Relaxed structures: Na2GeO3

One point defect at a time was put into Na2GeO3: Na vacancy; O interstitial. The perfect cell has 36 atoms. Its lattice was held, and the atoms relaxed.

Na2GeO3 (Cm), relaxed in r2SCAN (VASP):
{"group": "Cm", "cell": {"a": 6.21, "b": 10.854, "c": 4.879, "beta": 90.0}, "sites": [["Ge", "2a", 0.1649, 0, 0.0358], ["Ge", "2a", 0.335, 0.5, 0.5358], ["Na", "4b", 0.1616, 0.3324, 0.9988], ["Na", "4b", 0.3386, 0.1674, 0.4979], ["O", "2a", 0.1063, 0, 0.4025], ["O", "2a", 0.3935, 0.5, 0.9025], ["O", "4b", 0.2032, 0.3628, 0.4748], ["O", "4b", 0.2968, 0.1372, 0.9748]]}

A neutral Na vacancy in Na2GeO3 (Cm), 36-atom cell, spin-polarized, relaxed in r2SCAN (VASP):
35
Lattice="0 -6.2098 -4.8791 -5.4269 3.1049 -4.8791 5.4269 3.1049 -4.8791" pbc="T T T"
Ge -0.034 1.034 -12.362
O -0.073 -0.655 -11.738
Ge -0.043 -0.989 -9.949
Ge 0.07 5.219 -9.936
Na 3.631 -0.99 -9.755
Na -1.904 2.084 -9.805
Na 1.815 2.102 -9.752
O 1.501 -1.686 -9.663
Na -3.605 -1.017 -9.69
O -1.49 -1.855 -9.598
O -0.124 0.689 -9.304
Ge -0.014 1.031 -7.511
Na 1.816 -2.192 -7.448
O 1.485 1.869 -7.403
Na -1.866 4.105 -7.363
Na -1.818 -2.098 -7.283
Na -3.611 0.989 -7.301
Na 3.563 1.029 -7.265
O -1.455 -4.357 -7.21
O -3.961 -1.272 -7.179
O 3.907 -1.24 -7.224
O -1.498 1.838 -7.152
Na 1.842 4.072 -7.173
O 1.487 -4.404 -7.043
O 0.045 -0.646 -6.851
Ge 0.013 -1.022 -5.062
O -1.488 -1.839 -4.797
Na -1.738 2.107 -4.847
O 1.467 -1.883 -4.723
O 4.114 1.13 -4.722
O -3.868 1.295 -4.737
O -0.013 -5.545 -4.393
O 0.001 0.637 -4.391
Ge 0.034 1.021 -2.634
O -0.003 -0.667 -1.952

A neutral Na vacancy in Na2GeO3 (Cm), 36-atom cell, spin-polarized, relaxed in PBEsol (Quantum ESPRESSO) (doubtful: it relaxed to a cell whose proportions differ from the given one's by over 8%):
35
Lattice="0 -6.2676 -4.917 -5.4465 3.1338 -4.917 5.4465 3.1338 -4.917" pbc="T T T"
Ge -0.033 1.028 -12.461
O -0.085 -0.661 -11.82
Ge -0.049 -0.986 -10.021
Ge 0.073 5.252 -10.003
Na -1.904 2.124 -9.904
Na -3.622 -1.015 -9.773
Na 3.65 -1.005 -9.824
Na 1.809 2.128 -9.827
O -1.494 -1.86 -9.66
O 1.496 -1.692 -9.744
O -0.139 0.696 -9.367
Ge -0.011 1.037 -7.567
Na 1.808 -2.226 -7.53
O 1.492 1.875 -7.47
Na -1.882 4.149 -7.459
Na -3.618 0.995 -7.361
O -1.459 -4.409 -7.255
Na -1.823 -2.128 -7.334
O 3.923 -1.266 -7.298
Na 3.588 1.033 -7.313
O -3.984 -1.292 -7.233
O -1.49 1.862 -7.204
Na 1.84 4.096 -7.232
O 1.48 -4.442 -7.096
O 0.044 -0.641 -6.89
Ge 0.014 -1.018 -5.091
Na -1.726 2.143 -4.887
O -1.485 -1.854 -4.836
O 1.471 -1.885 -4.758
O 4.123 1.152 -4.779
O -3.868 1.315 -4.779
O -0.001 -5.612 -4.423
O -0.001 0.641 -4.405
Ge 0.031 1.016 -2.635
O 0.01 -0.675 -1.959

A neutral O interstitial in Na2GeO3 (Cm), 36-atom cell, relaxed in r2SCAN (VASP):
37
Lattice="0 -6.2098 -4.8791 -5.4269 3.1049 -4.8791 5.4269 3.1049 -4.8791" pbc="T T T"
Ge 0.357 0.968 -12.418
O -0.65 2.32 -11.856
O -0.015 -0.624 -11.741
Ge 0.008 -1.031 -9.952
Ge -0.009 5.17 -9.927
Na -3.511 -1.001 -9.802
Na -1.86 2.119 -9.831
Na 1.836 2.094 -9.753
O -1.449 -1.903 -9.691
O 1.484 -1.869 -9.692
Na 3.592 -0.986 -9.686
O -5.387 -2.428 -9.273
O -0.008 0.642 -9.294
Ge -0.026 1.025 -7.507
Na 1.616 -2.208 -7.368
Na -1.583 -2.195 -7.335
O -3.56 -1.41 -7.255
O 3.372 -1.103 -7.321
Na -3.631 0.923 -7.327
Na 3.544 1.133 -7.333
Na -1.815 4.079 -7.326
Na 1.828 4.107 -7.287
O -1.474 -4.42 -7.17
O 1.499 -4.41 -7.191
O -1.532 1.809 -7.214
O 1.426 1.902 -7.214
O 0.023 -0.649 -6.834
Ge 0.009 -1.032 -5.046
Na -1.829 2.055 -4.897
Na 1.805 2.09 -4.896
O -1.487 -1.824 -4.754
O 1.466 -1.894 -4.734
O -3.953 1.253 -4.722
O 3.911 1.308 -4.728
O 0.017 0.651 -4.397
Ge 0.013 0.984 -2.608
O 0.017 -0.686 -1.948

A neutral O interstitial in Na2GeO3 (Cm), 36-atom cell, relaxed in PBEsol (Quantum ESPRESSO) (doubtful: it relaxed to a cell whose proportions differ from the given one's by over 8%):
37
Lattice="0 -6.2676 -4.917 -5.4465 3.1338 -4.917 5.4465 3.1338 -4.917" pbc="T T T"
Ge 0.357 0.96 -12.509
O -0.659 2.314 -11.947
O -0.013 -0.637 -11.825
Ge 0.01 -1.037 -10.021
Ge -0.004 5.223 -9.998
Na -3.528 -1.001 -9.88
Na -1.877 2.146 -9.904
O -1.453 -1.912 -9.769
O 1.486 -1.886 -9.765
Na 3.606 -0.986 -9.76
Na 1.831 2.115 -9.843
O -0.009 0.64 -9.359
O -5.407 -2.459 -9.335
Ge -0.026 1.028 -7.563
Na -1.587 -2.224 -7.402
Na 1.62 -2.23 -7.421
O 3.384 -1.087 -7.388
Na -3.648 0.923 -7.387
Na 3.558 1.156 -7.403
Na -1.812 4.109 -7.39
Na 1.839 4.142 -7.353
O -3.58 -1.432 -7.309
O -1.535 1.819 -7.277
O 1.423 1.919 -7.273
O -1.469 -4.466 -7.221
O 1.506 -4.455 -7.246
O 0.021 -0.648 -6.877
Ge 0.006 -1.031 -5.079
Na -1.824 2.08 -4.949
Na 1.806 2.112 -4.942
O 1.462 -1.903 -4.769
O -1.494 -1.829 -4.794
O -3.964 1.27 -4.762
O 3.933 1.324 -4.767
O 0.019 0.654 -4.418
Ge 0.019 0.987 -2.619
O 0.022 -0.688 -1.954
